Relaxed structures from a DFT study of Si (Fd-3m) with Ga on 3.12% of the Si sites (1.5×10²¹ cm⁻³); periodic array of neutral dopants, at the undoped r2SCAN lattice

They can include metastable forms, forms that only their symmetry keeps from distorting, and reference structures, such as a clean host or a free molecule. Many lattices were held, and may come from another functional.

A doped cell (GaSi31), relaxed in r2SCAN on the undoped crystal's lattice:
{"group": "I-43m", "cell": {"a": 10.889}, "sites": [["Ga", "2a", 0, 0, 0], ["Si", "6b", 0, 0, 0.5], ["Si", "8c", 0.1266, 0.1266, 0.8734], ["Si", "24g", 0.0011, 0.2505, 0.7495], ["Si", "24g", 0.1243, 0.1243, 0.3746]]}
